Sr2Cl2BrI (R3m)

Sr2Cl2BrI was derived from Ba2Cl2BrI (R3m; itself made from BaClBr by substitution) by replacing Ba by Sr.

How was it computed?
Structure relaxed by PBE in the program ABINIT. Also run on that structure: the hybrid PBE0 (VASP). Relaxed separately: the machine-learned potential PET-OMat-S+D3(BJ).

Computing times, on virtual CPUs of a shared server
Method | k-points | One run
PBE (ABINIT) | 6×6×6 | 2.8 min on 6 CPUs
PBE0 (VASP) | 3×3×3 | not given
PET-OMat-S+D3(BJ) | n/a | under 1 s on 1 CPU
One run is the wall time to compute the 6-atom cell from scratch, at fixed geometry with those k-points, plus any analysis of its bands, orbitals and charges, which differs between methods.

Spin-orbit coupling is left out of the properties listed below, though the crystal holds I. The formation energy's elemental references include the Br2 molecule and the I2 molecule.

Where are the atoms?
data_Sr2Cl2BrI
_symmetry_space_group_name_H-M 'R3m'
_symmetry_Int_Tables_number 160
_cell_length_a 4.806
_cell_length_b 4.806
_cell_length_c 32.091
_cell_angle_alpha 90
_cell_angle_beta 90
_cell_angle_gamma 120
loop_
_atom_site_label
_atom_site_fract_x
_atom_site_fract_y
_atom_site_fract_z
Cl1 0 0 0.7397
Cl2 0 0 0.2526
Br1 0 0 0.9949
I1 0 0 0.4966
Sr1 0 0 0.3763
Sr2 0 0 0.8898

What does the calculation predict?
Property | Method and value
Band gap (eV) | PBE gives 4.21, PBE0 gives 5.99
Formation energy (eV/atom) | PBE gives −2.280, PET-OMat-S+D3(BJ) gives −2.499
Volume per atom (Å³) | PBE gives 35.66, PET-OMat-S+D3(BJ) gives 33.81
Bulk modulus (GPa) | PET-OMat-S+D3(BJ) gives 25

In PBE the gap is direct; the valence edge is mainly I p; the conduction edge is mainly Sr s and Cl s.

What is known of its stability?
At 0 K, local-orbital WC in the program SIESTA finds no imaginary vibration at the zone centre.